Crystal record: MgGa2N2F2 (F-43m)

This crystal was built from MgAl2N2F2 (F-43m; itself made from MgCr2O4 by substitution) by replacing Al by Ga.

Structure relaxed by r2SCAN in the program VASP. Also run on that structure: the hybrid HSE06@PBE (GPAW). Relaxed separately: PBE (VASP) and the machine-learned potential SevenNet-0.

Computing times, on virtual CPUs of a shared server
Method | k-points | One run
r2SCAN (VASP) | 6×6×6 | not given
PBE (VASP) | 6×6×6 | not given
HSE06@PBE (GPAW) | 3×3×3 | 2.2 min on 4 CPUs
SevenNet-0 | n/a | under 1 s on 1 CPU
One run is the wall time to compute the 14-atom cell from scratch, at fixed geometry with those k-points, plus any analysis of its bands, orbitals and charges, which differs between methods.

The crystal is cubic, F-43m (No. 216), with a = 8.763 Å. Its sites are N 16e (0.133, 0.133, 0.867); F 16e (0.117, 0.117, 0.383); Mg 4a (0, 0, 0), 4c (1/4, 1/4, 1/4); Ga 16e (0.144, 0.144, 0.644).

Band gap (eV): r2SCAN gives 0.63, HSE06@PBE gives 1.37, PBE gives 0.18
Formation energy (eV/atom): r2SCAN gives −1.334, PBE gives −1.128, SevenNet-0 gives −1.173
Volume per atom (Å³): r2SCAN gives 12.02, PBE gives 12.60, SevenNet-0 gives 12.71
Harmonic-mean electron mass (m_e): r2SCAN gives 0.214

In r2SCAN the gap is direct; the valence edge is mainly N p; the conduction edge is mainly Ga s and Ga p.

At 0 K, SevenNet-0 finds it unstable against strain.